Relaxed structures: Sr2Nb2O7

Biaxial strain was applied to Sr2Nb2O7 in the (001) plane. Positive strain is tensile. The atoms and the rest of the lattice relaxed, so that the only stress is the imposed one.

Sr2Nb2O7 (Cmc21), -1.5% biaxial strain in the (001) plane, relaxed in r2SCAN (VASP):
{"group": "Cmc2_1", "cell": {"a": 3.905, "b": 26.5, "c": 5.823}, "sites": [["Nb", "4a", 0, 0.337, 0.5351], ["Nb", "4a", 0, 0.44, 0.9986], ["O", "4a", 0, 0.0492, 0.4649], ["O", "4a", 0, 0.1504, 0.9923], ["O", "4a", 0, 0.2834, 0.3284], ["O", "4a", 0, 0.3004, 0.7978], ["O", "4a", 0, 0.386, 0.1932], ["O", "4a", 0, 0.4073, 0.6929], ["O", "4a", 0, 0.4909, 0.2412], ["Sr", "4a", 0, 0.0505, 0.0011], ["Sr", "4a", 0, 0.2049, 0.573]]}

Sr2Nb2O7 (Cmc21), -1.5% biaxial strain in the (001) plane, relaxed in PBEsol (VASP):
{"group": "Cmc2_1", "cell": {"a": 3.892, "b": 26.471, "c": 5.766}, "sites": [["Nb", "4a", 0, 0.3376, 0.9692], ["Nb", "4a", 0, 0.4411, 0.5001], ["O", "4a", 0, 0.0484, 0.032], ["O", "4a", 0, 0.1502, 0.5089], ["O", "4a", 0, 0.2839, 0.1787], ["O", "4a", 0, 0.2997, 0.7058], ["O", "4a", 0, 0.3876, 0.299], ["O", "4a", 0, 0.407, 0.8039], ["O", "4a", 0, 0.4919, 0.2532], ["Sr", "4a", 0, 0.0511, 0.4985], ["Sr", "4a", 0, 0.2068, 0.9324]]}

Sr2Nb2O7 (Cmc21), -3% biaxial strain in the (001) plane, relaxed in r2SCAN (VASP):
{"group": "Cmc2_1", "cell": {"a": 3.846, "b": 26.096, "c": 5.927}, "sites": [["Nb", "4a", 0, 0.3356, 0.9592], ["Nb", "4a", 0, 0.4377, 0.5022], ["O", "4a", 0, 0.0497, 0.0446], ["O", "4a", 0, 0.1497, 0.5112], ["O", "4a", 0, 0.2812, 0.1612], ["O", "4a", 0, 0.3004, 0.6975], ["O", "4a", 0, 0.3818, 0.3198], ["O", "4a", 0, 0.4075, 0.8097], ["O", "4a", 0, 0.4889, 0.264], ["Sr", "4a", 0, 0.0494, 0.4945], ["Sr", "4a", 0, 0.2021, 0.9176]]}

Sr2Nb2O7 (Cmc21), -4.5% biaxial strain in the (001) plane, relaxed in r2SCAN (VASP):
{"group": "Cmc2_1", "cell": {"a": 3.786, "b": 25.693, "c": 6.064}, "sites": [["Nb", "4a", 0, 0.3349, 0.9559], ["Nb", "4a", 0, 0.435, 0.5015], ["O", "4a", 0, 0.0504, 0.0513], ["O", "4a", 0, 0.1483, 0.5164], ["O", "4a", 0, 0.2798, 0.1533], ["O", "4a", 0, 0.3, 0.6989], ["O", "4a", 0, 0.3773, 0.3319], ["O", "4a", 0, 0.4075, 0.8085], ["O", "4a", 0, 0.4861, 0.2675], ["Sr", "4a", 0, 0.0478, 0.4852], ["Sr", "4a", 0, 0.2011, 0.9115]]}

Sr2Nb2O7 (Cmc21), -4.5% biaxial strain in the (001) plane, relaxed in PBEsol (VASP):
{"group": "Cmc2_1", "cell": {"a": 3.774, "b": 25.665, "c": 5.997}, "sites": [["Nb", "4a", 0, 0.3351, 0.5416], ["Nb", "4a", 0, 0.4359, 0.9993], ["O", "4a", 0, 0.0495, 0.4495], ["O", "4a", 0, 0.1483, 0.9821], ["O", "4a", 0, 0.2798, 0.3425], ["O", "4a", 0, 0.2999, 0.8014], ["O", "4a", 0, 0.3782, 0.1722], ["O", "4a", 0, 0.4074, 0.6918], ["O", "4a", 0, 0.4869, 0.2369], ["Sr", "4a", 0, 0.0482, 0.0147], ["Sr", "4a", 0, 0.2017, 0.5863]]}

Sr2Nb2O7 (Cmc21), -4.5% biaxial strain in the (001) plane, other dimensions held, relaxed in r2SCAN (VASP):
{"group": "Cmc2_1", "cell": {"a": 3.786, "b": 25.693, "c": 5.737}, "sites": [["Nb", "4a", 0, 0.3337, 0.9628], ["Nb", "4a", 0, 0.4383, 0.5029], ["O", "4a", 0, 0.049, 0.0388], ["O", "4a", 0, 0.1505, 0.5117], ["O", "4a", 0, 0.2791, 0.1697], ["O", "4a", 0, 0.2983, 0.6933], ["O", "4a", 0, 0.3814, 0.3131], ["O", "4a", 0, 0.4066, 0.8099], ["O", "4a", 0, 0.4902, 0.254], ["Sr", "4a", 0, 0.0506, 0.5019], ["Sr", "4a", 0, 0.2001, 0.9235]]}

Sr2Nb2O7 (Cmc21), -4.5% biaxial strain in the (001) plane, other dimensions held, relaxed in PBEsol (VASP):
{"group": "Cmc2_1", "cell": {"a": 3.774, "b": 25.665, "c": 5.689}, "sites": [["Nb", "4a", 0, 0.3341, 0.5352], ["Nb", "4a", 0, 0.4388, 0.9978], ["O", "4a", 0, 0.0484, 0.4612], ["O", "4a", 0, 0.1502, 0.986], ["O", "4a", 0, 0.279, 0.3279], ["O", "4a", 0, 0.2984, 0.8072], ["O", "4a", 0, 0.3818, 0.1892], ["O", "4a", 0, 0.4067, 0.6899], ["O", "4a", 0, 0.4905, 0.2492], ["Sr", "4a", 0, 0.0508, 0.9991], ["Sr", "4a", 0, 0.2007, 0.5756]]}
